Relaxed structures: Ti2Fe2Rh2GaAl

In Ti2Fe2Rh2GaAl, one Ti atom in 8 (site 2 of 2) was replaced by Sc, Nb or Ta. All runs used one cell of 32 atoms, in which the atoms and the lattice relaxed.

Ti2Fe2Rh2GaAl (P-4m2), relaxed in vdW-DF3-opt1 (Quantum ESPRESSO):
{"group": "P-4m2", "cell": {"a": 4.178, "c": 5.911}, "sites": [["Al", "1d", 0, 0, 0.5], ["Fe", "2g", 0, 0.5, 0.2505], ["Ga", "1b", 0.5, 0.5, 0], ["Rh", "2g", 0, 0.5, 0.7475], ["Ti", "1a", 0, 0, 0], ["Ti", "1c", 0.5, 0.5, 0.5]]}

Sc substituting for Ti (site 2 of 2) in Ti2Fe2Rh2GaAl (P-4m2), 1 in 8, relaxed in r2SCAN (our DFT code):
{"group": "I-4m2", "cell": {"a": 8.41, "c": 11.886}, "sites": [["Al", "8h", 0.2494, 0.2506, 0.75], ["Fe", "8i", 0, 0.2448, 0.1226], ["Fe", "8i", 0, 0.2506, 0.6254], ["Ga", "2a", 0, 0, 0], ["Ga", "2b", 0, 0, 0.5], ["Ga", "4f", 0, 0.5, 0], ["Rh", "8i", 0, 0.2461, 0.3757], ["Rh", "8i", 0, 0.2502, 0.8739], ["Sc", "2c", 0, 0.5, 0.25], ["Ti", "2d", 0, 0.5, 0.75], ["Ti", "4e", 0, 0, 0.2497], ["Ti", "8g", 0.2498, 0.2498, 0]]}

Sc substituting for Ti (site 2 of 2) in Ti2Fe2Rh2GaAl (P-4m2), 1 in 8, relaxed in PBEsol (our DFT code):
{"group": "I-4m2", "cell": {"a": 8.369, "c": 11.83}, "sites": [["Al", "8h", 0.2495, 0.2505, 0.75], ["Fe", "8i", 0, 0.2447, 0.1225], ["Fe", "8i", 0, 0.2506, 0.6253], ["Ga", "2a", 0, 0, 0], ["Ga", "2b", 0, 0, 0.5], ["Ga", "4f", 0, 0.5, 0.0001], ["Rh", "8i", 0, 0.2464, 0.3756], ["Rh", "8i", 0, 0.2503, 0.8739], ["Sc", "2c", 0, 0.5, 0.25], ["Ti", "2d", 0, 0.5, 0.75], ["Ti", "4e", 0, 0, 0.2496], ["Ti", "8g", 0.2497, 0.2497, 0]]}

Sc substituting for Ti (site 2 of 2) in Ti2Fe2Rh2GaAl (P-4m2), 1 in 8, relaxed in vdW-DF3-opt1 (Quantum ESPRESSO):
{"group": "I-4m2", "cell": {"a": 8.384, "c": 11.85}, "sites": [["Al", "8h", 0.2496, 0.2504, 0.75], ["Fe", "8i", 0, 0.2447, 0.1226], ["Fe", "8i", 0, 0.2506, 0.6254], ["Ga", "2a", 0, 0, 0], ["Ga", "2b", 0, 0, 0.5], ["Ga", "4f", 0, 0.5, 0.0001], ["Rh", "8i", 0, 0.2464, 0.3755], ["Rh", "8i", 0, 0.2503, 0.8738], ["Sc", "2c", 0, 0.5, 0.25], ["Ti", "2d", 0, 0.5, 0.75], ["Ti", "4e", 0, 0, 0.2495], ["Ti", "8g", 0.2497, 0.2497, 0]]}

Sc substituting for Ti (site 2 of 2) in Ti2Fe2Rh2GaAl (P-4m2), 1 in 8, relaxed in r2SCAN+rVV10 (our DFT code):
{"group": "I-4m2", "cell": {"a": 8.388, "c": 11.855}, "sites": [["Al", "8h", 0.2495, 0.2505, 0.75], ["Fe", "8i", 0, 0.2448, 0.1226], ["Fe", "8i", 0, 0.2506, 0.6254], ["Ga", "2a", 0, 0, 0], ["Ga", "2b", 0, 0, 0.5], ["Ga", "4f", 0, 0.5, 0], ["Rh", "8i", 0, 0.2462, 0.3757], ["Rh", "8i", 0, 0.2502, 0.8739], ["Sc", "2c", 0, 0.5, 0.25], ["Ti", "2d", 0, 0.5, 0.75], ["Ti", "4e", 0, 0, 0.2497], ["Ti", "8g", 0.2498, 0.2498, 0]]}

Nb substituting for Ti (site 2 of 2) in Ti2Fe2Rh2GaAl (P-4m2), 1 in 8, relaxed in r2SCAN (our DFT code):
{"group": "I-4m2", "cell": {"a": 8.405, "c": 11.883}, "sites": [["Al", "8h", 0.2484, 0.2516, 0.75], ["Fe", "8i", 0, 0.2495, 0.625], ["Fe", "8i", 0, 0.2499, 0.1253], ["Ga", "2a", 0, 0, 0], ["Ga", "2b", 0, 0, 0.5], ["Ga", "4f", 0, 0.5, 0.5015], ["Nb", "2c", 0, 0.5, 0.25], ["Rh", "8i", 0, 0.248, 0.3748], ["Rh", "8i", 0, 0.2497, 0.874], ["Ti", "2d", 0, 0.5, 0.75], ["Ti", "4e", 0, 0, 0.2499], ["Ti", "8g", 0.2499, 0.2499, 0]]}

Nb substituting for Ti (site 2 of 2) in Ti2Fe2Rh2GaAl (P-4m2), 1 in 8, relaxed in PBEsol (our DFT code):
{"group": "I-4m2", "cell": {"a": 8.366, "c": 11.828}, "sites": [["Al", "8h", 0.2485, 0.2515, 0.75], ["Fe", "8i", 0, 0.2495, 0.6249], ["Fe", "8i", 0, 0.25, 0.1253], ["Ga", "2a", 0, 0, 0], ["Ga", "2b", 0, 0, 0.5], ["Ga", "4f", 0, 0.5, 0.5013], ["Nb", "2c", 0, 0.5, 0.25], ["Rh", "8i", 0, 0.2478, 0.3749], ["Rh", "8i", 0, 0.2497, 0.8741], ["Ti", "2d", 0, 0.5, 0.75], ["Ti", "4e", 0, 0, 0.2499], ["Ti", "8g", 0.2499, 0.2499, 0]]}

Nb substituting for Ti (site 2 of 2) in Ti2Fe2Rh2GaAl (P-4m2), 1 in 8, relaxed in vdW-DF3-opt1 (Quantum ESPRESSO):
{"group": "I-4m2", "cell": {"a": 8.382, "c": 11.851}, "sites": [["Al", "8h", 0.2485, 0.2515, 0.75], ["Fe", "8i", 0, 0.2496, 0.6249], ["Fe", "8i", 0, 0.2499, 0.1253], ["Ga", "2a", 0, 0, 0], ["Ga", "2b", 0, 0, 0.5], ["Ga", "4f", 0, 0.5, 0.5014], ["Nb", "2c", 0, 0.5, 0.25], ["Rh", "8i", 0, 0.2476, 0.3749], ["Rh", "8i", 0, 0.2497, 0.8739], ["Ti", "2d", 0, 0.5, 0.75], ["Ti", "4e", 0, 0, 0.2499], ["Ti", "8g", 0.2499, 0.2499, 0]]}

Nb substituting for Ti (site 2 of 2) in Ti2Fe2Rh2GaAl (P-4m2), 1 in 8, relaxed in r2SCAN+rVV10 (our DFT code):
{"group": "I-4m2", "cell": {"a": 8.383, "c": 11.852}, "sites": [["Al", "8h", 0.2484, 0.2516, 0.75], ["Fe", "8i", 0, 0.2495, 0.6249], ["Fe", "8i", 0, 0.2498, 0.1253], ["Ga", "2a", 0, 0, 0], ["Ga", "2b", 0, 0, 0.5], ["Ga", "4f", 0, 0.5, 0.5014], ["Nb", "2c", 0, 0.5, 0.25], ["Rh", "8i", 0, 0.248, 0.3748], ["Rh", "8i", 0, 0.2497, 0.874], ["Ti", "2d", 0, 0.5, 0.75], ["Ti", "4e", 0, 0, 0.2499], ["Ti", "8g", 0.2499, 0.2499, 0]]}

Ta substituting for Ti (site 2 of 2) in Ti2Fe2Rh2GaAl (P-4m2), 1 in 8, relaxed in r2SCAN (our DFT code):
{"group": "I-4m2", "cell": {"a": 8.402, "c": 11.884}, "sites": [["Al", "8h", 0.2485, 0.2515, 0.75], ["Fe", "8i", 0, 0.2495, 0.625], ["Fe", "8i", 0, 0.2499, 0.1253], ["Ga", "2a", 0, 0, 0], ["Ga", "2b", 0, 0, 0.5], ["Ga", "4f", 0, 0.5, 0.5016], ["Rh", "8i", 0, 0.2484, 0.3746], ["Rh", "8i", 0, 0.2497, 0.8739], ["Ta", "2c", 0, 0.5, 0.25], ["Ti", "2d", 0, 0.5, 0.75], ["Ti", "4e", 0, 0, 0.2499], ["Ti", "8g", 0.2498, 0.2498, 0]]}

Ta substituting for Ti (site 2 of 2) in Ti2Fe2Rh2GaAl (P-4m2), 1 in 8, relaxed in PBEsol (our DFT code):
{"group": "I-4m2", "cell": {"a": 8.365, "c": 11.83}, "sites": [["Al", "8h", 0.2485, 0.2515, 0.75], ["Fe", "8i", 0, 0.2495, 0.8751], ["Fe", "8i", 0, 0.2499, 0.3748], ["Ga", "2a", 0, 0, 0], ["Ga", "2b", 0, 0, 0.5], ["Ga", "4f", 0, 0.5, 0.5016], ["Rh", "8i", 0, 0.2481, 0.1252], ["Rh", "8i", 0, 0.2497, 0.626], ["Ta", "2c", 0, 0.5, 0.25], ["Ti", "2d", 0, 0.5, 0.75], ["Ti", "4e", 0, 0, 0.2501], ["Ti", "8g", 0.2499, 0.2499, 0.5]]}

Ta substituting for Ti (site 2 of 2) in Ti2Fe2Rh2GaAl (P-4m2), 1 in 8, relaxed in vdW-DF3-opt1 (Quantum ESPRESSO):
{"group": "I-4m2", "cell": {"a": 8.38, "c": 11.852}, "sites": [["Al", "8h", 0.2485, 0.2515, 0.75], ["Fe", "8i", 0, 0.2495, 0.6249], ["Fe", "8i", 0, 0.2499, 0.1252], ["Ga", "2a", 0, 0, 0], ["Ga", "2b", 0, 0, 0.5], ["Ga", "4f", 0, 0.5, 0.5016], ["Rh", "8i", 0, 0.248, 0.3748], ["Rh", "8i", 0, 0.2496, 0.8739], ["Ta", "2c", 0, 0.5, 0.25], ["Ti", "2d", 0, 0.5, 0.75], ["Ti", "4e", 0, 0, 0.2499], ["Ti", "8g", 0.2499, 0.2499, 0]]}

Ta substituting for Ti (site 2 of 2) in Ti2Fe2Rh2GaAl (P-4m2), 1 in 8, relaxed in r2SCAN+rVV10 (our DFT code):
{"group": "I-4m2", "cell": {"a": 8.38, "c": 11.852}, "sites": [["Al", "8h", 0.2485, 0.2515, 0.75], ["Fe", "8i", 0, 0.2495, 0.8751], ["Fe", "8i", 0, 0.2499, 0.3747], ["Ga", "2a", 0, 0, 0], ["Ga", "2b", 0, 0, 0.5], ["Ga", "4f", 0, 0.5, 0.5016], ["Rh", "8i", 0, 0.2484, 0.1253], ["Rh", "8i", 0, 0.2497, 0.626], ["Ta", "2c", 0, 0.5, 0.25], ["Ti", "2d", 0, 0.5, 0.75], ["Ti", "4e", 0, 0, 0.2502], ["Ti", "8g", 0.2498, 0.2498, 0.5]]}
